Relaxed structures: Sr3P4

One point defect at a time was put into Sr3P4: P vacancy (8-fold site); P vacancy (7-fold site); Sr vacancy (site 2 of 2). The perfect cell has 28 atoms. Its lattice was held, and the atoms relaxed.

Sr3P4 (P1), relaxed in r2SCAN (VASP):
28
Lattice="7.166 0 2.9297 0 8.7129 -2.9297 -7.166 0 8.789" pbc="T T T"
P 2.432 4.378 0.008
Sr 3.613 7.29 -0.011
Sr 0 0 1.488
P -1.321 3.02 1.524
Sr 0.03 5.779 1.453
P -1.151 8.692 1.473
P -2.432 4.334 2.938
Sr -3.553 7.29 2.919
P 2.262 1.336 2.989
Sr 3.583 4.356 2.953
P 4.905 7.376 2.989
P 1.151 0.022 4.403
Sr -0.03 2.934 4.384
P 1.322 5.693 4.454
Sr 3.553 1.422 5.848
P -4.904 1.336 5.919
Sr -3.583 4.356 5.883
P 2.432 4.378 5.867
P -2.261 7.376 5.919
Sr 0 0 7.348
Sr 0.03 5.779 7.313
P -1.151 8.692 7.332
P -1.321 3.02 7.383
P -5.844 5.693 7.383
Sr -3.613 1.422 8.778
P -2.432 4.334 8.797
Sr -0.03 2.934 10.243
P 1.151 0.022 10.262

Sr3P4 (P1), relaxed in PBEsol (GPAW):
28
Lattice="7.076 0 2.8966 0 8.6068 -2.8966 -7.076 0 8.6897" pbc="T T T"
P 2.386 4.32 0.012
Sr 3.568 7.199 -0.006
Sr 0.03 5.712 1.441
Sr 0 0 1.476
P -1.281 2.959 1.496
P -1.153 8.591 1.46
P 2.258 1.344 2.944
P -2.385 4.287 2.909
Sr 3.538 4.303 2.925
Sr -3.508 7.199 2.89
P 4.819 7.262 2.944
Sr -0.03 2.896 4.339
P 1.152 0.017 4.357
P 1.281 5.648 4.392
P -4.818 1.344 5.841
Sr 3.508 1.408 5.787
Sr -3.538 4.303 5.821
P 2.386 4.32 5.805
P -2.257 7.262 5.841
Sr 0.03 5.712 7.235
Sr 0 0 7.27
P -1.281 2.959 7.289
P -5.795 5.648 7.289
P -1.153 8.591 7.253
Sr -3.568 1.408 8.683
P -2.385 4.287 8.702
Sr -0.03 2.896 10.132
P 1.152 0.017 10.15

A neutral P vacancy (8-fold site) in Sr3P4 (P1), 28-atom cell, relaxed in r2SCAN (VASP):
27
Lattice="7.166 0 2.9297 0 8.7129 -2.9297 -7.166 0 8.789" pbc="T T T"
Sr 0.007 8.589 -1.463
P 1.233 5.674 -1.331
Sr 3.576 7.213 -0.074
Sr -0.038 5.81 1.403
P -1.317 3.025 1.55
P 2.266 1.345 2.933
Sr 3.648 4.325 2.939
Sr -3.555 7.317 2.927
P -2.437 4.357 2.957
P 4.84 7.411 3.013
P -1.164 0.011 4.391
P 1.138 0.068 4.371
Sr -0.027 2.964 4.378
P 1.366 5.711 4.393
Sr 3.549 1.448 5.837
P 2.437 4.403 5.844
P -4.902 1.406 5.947
P -2.216 7.361 5.898
Sr -3.636 4.426 5.956
Sr 0.035 0 7.342
P -1.138 8.68 7.33
P -1.302 2.965 7.385
Sr 0.051 5.767 7.377
Sr -3.564 1.373 8.801
P -2.377 4.24 8.79
P 1.158 0.047 10.257
Sr -0.047 2.957 10.289

A neutral P vacancy (8-fold site) in Sr3P4 (P1), 28-atom cell, relaxed in PBEsol (GPAW):
27
Lattice="7.076 0 2.8966 0 8.6068 -2.8966 -7.076 0 8.6897" pbc="T T T"
Sr 0 8.499 -1.441
P 1.21 5.621 -1.32
Sr 3.533 7.126 -0.065
Sr -0.031 5.733 1.393
P -1.276 2.957 1.525
P 2.26 1.35 2.895
P -2.387 4.305 2.929
Sr 3.602 4.271 2.911
Sr -3.511 7.225 2.9
P 4.755 7.29 2.968
P -1.166 0.011 4.344
P 1.139 0.056 4.328
Sr -0.026 2.922 4.34
P 1.327 5.664 4.335
Sr 3.502 1.43 5.779
P 2.393 4.342 5.783
P -2.21 7.252 5.817
P -4.821 1.413 5.86
Sr -3.587 4.371 5.884
Sr 0.032 -0.001 7.262
P -1.267 2.909 7.297
Sr 0.048 5.702 7.295
P -1.14 8.583 7.25
Sr -3.526 1.365 8.701
P -2.352 4.206 8.69
P 1.157 0.044 10.144
Sr -0.043 2.922 10.174

A neutral P vacancy (7-fold site) in Sr3P4 (P1), 28-atom cell, relaxed in r2SCAN (VASP):
27
Lattice="7.166 0 2.9297 0 8.7129 -2.9297 -7.166 0 8.789" pbc="T T T"
Sr -0.006 8.691 -1.431
P 2.428 4.381 0.045
Sr 3.637 7.253 -0.007
Sr 0.019 5.809 1.446
P -1.323 3.035 1.506
P 1.199 8.712 1.466
Sr -3.565 7.296 2.942
P 2.306 1.306 2.96
P -2.402 4.334 2.962
Sr 3.608 4.445 2.953
P 4.889 7.427 3.041
Sr 0.091 2.888 4.211
P -1.13 0.021 4.448
Sr 0.115 8.512 4.405
P 1.271 5.668 4.474
Sr 3.559 1.452 5.844
P -4.962 1.409 5.897
Sr -3.618 4.352 5.896
P 2.368 4.362 5.898
P -2.268 7.39 5.891
Sr 0.004 5.823 7.345
P -5.831 5.689 7.378
P -2.455 4.26 8.719
Sr -3.687 1.42 8.84
P -1.169 0.043 10.216
P 1.124 0.039 10.263
Sr -0.072 2.966 10.329

A neutral P vacancy (7-fold site) in Sr3P4 (P1), 28-atom cell, relaxed in PBEsol (GPAW):
27
Lattice="7.076 0 2.8966 0 8.6068 -2.8966 -7.076 0 8.6897" pbc="T T T"
Sr -0.001 8.591 -1.409
P 2.393 4.315 0.046
Sr 3.595 7.162 0.007
Sr 0.022 5.732 1.436
P -1.289 2.97 1.485
P 1.198 8.599 1.455
P 2.301 1.319 2.918
P -2.363 4.298 2.934
Sr 3.557 4.37 2.925
Sr -3.526 7.209 2.904
P 4.81 7.309 2.985
Sr 0.082 2.849 4.189
P -1.133 0.015 4.396
P 1.235 5.617 4.415
Sr 0.091 8.433 4.356
P -4.895 1.419 5.81
Sr 3.517 1.432 5.789
Sr -3.563 4.306 5.831
P 2.347 4.299 5.835
P -2.263 7.275 5.815
P -5.767 5.646 7.285
Sr 0.008 5.747 7.263
P -2.402 4.21 8.621
Sr -3.639 1.402 8.737
P -1.168 0.041 10.108
P 1.128 0.034 10.151
Sr -0.069 2.935 10.205

A neutral Sr vacancy (site 2 of 2) in Sr3P4 (P1), 28-atom cell, relaxed in r2SCAN (VASP):
27
Lattice="7.166 0 2.9297 0 8.7129 -2.9297 -7.166 0 8.789" pbc="T T T"
P 2.479 4.483 -0.081
Sr 3.619 7.314 -0.021
P -1.345 2.989 1.441
Sr 0.041 5.77 1.436
Sr -0.016 0.013 1.501
P -1.173 8.668 1.493
P -2.47 4.259 2.867
Sr 3.565 4.352 2.89
P 2.227 1.382 3.006
Sr -3.5 7.192 3.03
P 4.885 7.38 3.007
P 1.137 0.073 4.411
Sr -0.149 2.977 4.414
P 1.316 5.709 4.402
Sr 0.009 8.695 4.426
P 2.427 4.403 5.815
P -4.892 1.212 5.954
Sr 3.497 1.447 5.95
P -2.238 7.433 5.961
Sr 0.078 5.716 7.338
P -6.03 0.049 7.389
P -1.282 2.981 7.412
P -5.831 5.749 7.363
P -1.114 8.644 7.363
P -2.422 4.282 8.735
Sr -3.617 1.474 8.758
Sr 0.05 2.979 10.235

A neutral Sr vacancy (site 2 of 2) in Sr3P4 (P1), 28-atom cell, relaxed in PBEsol (GPAW):
27
Lattice="7.076 0 2.8966 0 8.6068 -2.8966 -7.076 0 8.6897" pbc="T T T"
P 2.431 4.417 -0.084
Sr 3.575 7.222 -0.007
P -1.31 2.917 1.423
Sr 0.036 5.695 1.433
Sr -0.013 0.014 1.484
P -1.172 8.556 1.483
P -2.422 4.219 2.844
Sr 3.53 4.297 2.858
P 2.222 1.392 2.964
Sr -3.471 7.113 3.006
P 4.805 7.258 2.961
P 1.291 5.675 4.332
P 1.137 0.073 4.37
Sr -0.129 2.943 4.363
Sr 0.007 8.589 4.392
P 2.381 4.344 5.749
P -4.807 1.247 5.878
Sr 3.453 1.434 5.895
P -2.234 7.3 5.894
Sr 0.058 5.663 7.248
P -5.927 0.023 7.306
P -1.249 2.909 7.302
P -5.787 5.717 7.275
P -1.124 8.569 7.284
P -2.376 4.231 8.626
Sr -3.569 1.445 8.671
Sr 0.051 2.929 10.115
